Computed properties of Ag4CuAu3Bi4 (I-42m)

This crystal was derived from AgCuSb (P4/nmm) by replacing 75% of the Cu by Au in an ordered pattern, then replacing Sb by Bi.

How was it computed?
Our DFT code relaxed the cell in PBEsol, with our DFT code's soft PAW datasets, plane waves to 420 eV, Gaussian smearing of 0.1 eV. A copy was also relaxed with the hybrid HSE06 (our DFT code), the machine-learned potential MACE-MPA-0 and r2SCAN (our DFT code).

Computing times, on virtual CPUs of a shared AMD EPYC server
Method | k-points | One run
PBEsol (our DFT code) | 5×5×5 | 52 s on 1 CPU
MS-B86bl (VASP) | 5×5×5 | not given
r2SCAN (our DFT code) | 5×5×5 | 49 s on 1 CPU
HISS (our DFT code) | 5×5×5 | 61 s on 8 CPUs
HSE06 (our DFT code) | 5×5×5 | 63 s on 8 CPUs
MACE-MPA-0 | n/a | under 1 s on 1 CPU
One run is the wall time to compute the 12-atom cell from scratch, at fixed geometry with those k-points, plus any analysis of its bands, orbitals and charges, which differs between methods.

PBEsol: This metal's shear constants change too much with the k-mesh or smearing to give. HSE06 tends to make a metal's bands too wide and its moments too large, so a GGA is often nearer to measurement. The density of states is a broadened average over interpolated bands, and can be 20% or more from the value at the Fermi level itself.

What does the calculation predict?
Property | PBEsol | HSE06 | MACE-MPA-0 | r2SCAN
Formation energy (eV/atom) | 0.044 | 0.024 | 0.036 | 0.080
Volume per atom (Å³) | 21.27 | 22.10 | 22.77 | 22.04
Bulk modulus (GPa) | n/a | n/a | 59 | n/a
Density of states within 0.4 eV of E_F (states/eV per atom) | 0.32 | 0.27 | n/a | 0.31

It has no band gap in PBEsol. It has none in HISS or HSE06 either.

What is known of its stability?
At 0 K, PBEsol finds no imaginary vibration at the zone centre, though r2SCAN finds a vibration that is very soft or unstable. In PBEsol it is unstable against its elements.

Where are the atoms?
{"space_group": "I-42m (No. 121)", "abc_angstrom": [6.168, 6.168, 13.42], "angles": [90, 90, 90], "sites": [["Au", "4c", 0, 0.5, 0], ["Au", "2a", 0, 0, 0], ["Cu", "2b", 0, 0, 0.5], ["Ag", "8i", 0.2573, 0.2573, 0.1294], ["Bi", "8i", 0.2451, 0.2451, 0.3471]]}